Crystal record: ScYInGaN4 (R3m)

ScYInGaN4 was modelled from ScIn2GaN4 (R-3m; itself made from ScN by substitution) by making a 1 + 1 superlattice of In and Y (0001) planes.

PBEsol: plane-wave DFT, gave the structure
r2SCANh: hybrid DFT, at the PBEsol geometry
SevenNet-l3i5: machine-learned potential, relaxed for itself
r2SCAN+D3(BJ)-ATM: meta-GGA DFT, at the PBEsol geometry

Computing times, on virtual CPUs of a shared Intel Xeon (Granite Rapids) server
Method | k-points | One run
PBEsol | 9×9×9 | 91 s on 1 CPU
r2SCAN+D3(BJ)-ATM | 9×9×9 | 66 s on 1 CPU
r2SCANh | 5×5×5 | 3.2 min on 2 CPUs
SevenNet-l3i5 | n/a | under 1 s on 1 CPU
One run is the wall time to compute the 8-atom cell from scratch, at fixed geometry with those k-points, plus any analysis of its bands, orbitals and charges, which differs between methods.

The r2SCANh k-mesh misses a band edge, which was reached by a step of 0.32 eV along the PBEsol bands. In PBEsol, the valence edge lies off the points of symmetry and was only roughly located, which at times puts the hole mass 10% or more off.

Property | Method and value
Band gap (eV) | PBEsol gives 0.94, r2SCANh gives 2.05, r2SCAN+D3(BJ)-ATM gives 1.42
Formation energy (eV/atom) | PBEsol gives −0.908, SevenNet-l3i5 gives −0.804
Volume per atom (Å³) | PBEsol gives 11.84, SevenNet-l3i5 gives 12.36
Harmonic-mean electron mass (m_e) | PBEsol gives 0.346
Harmonic-mean hole mass (m_e) | PBEsol gives 0.60

In PBEsol the gap is indirect; the valence edge is mainly N p; the conduction edge is mainly Y d and Sc d.

data_ScYInGaN4
_symmetry_space_group_name_H-M 'R3m'
_symmetry_Int_Tables_number 160
_cell_length_a 3.243
_cell_length_b 3.243
_cell_length_c 31.205
_cell_angle_alpha 90
_cell_angle_beta 90
_cell_angle_gamma 120
loop_
_atom_site_label
_atom_site_fract_x
_atom_site_fract_y
_atom_site_fract_z
N1 0 0 0.6305
N2 0 0 0.3712
N3 0 0 0.1259
N4 0 0 0.8728
Sc1 0 0 0.4982
Ga1 0 0 0.0005
Y1 0 0 0.2523
In1 0 0 0.7487

Y has 6 N at 2.34 to 2.36 Å; Sc has 6 N at 2.23 to 2.27 Å; In has 6 N at 2.32 Å.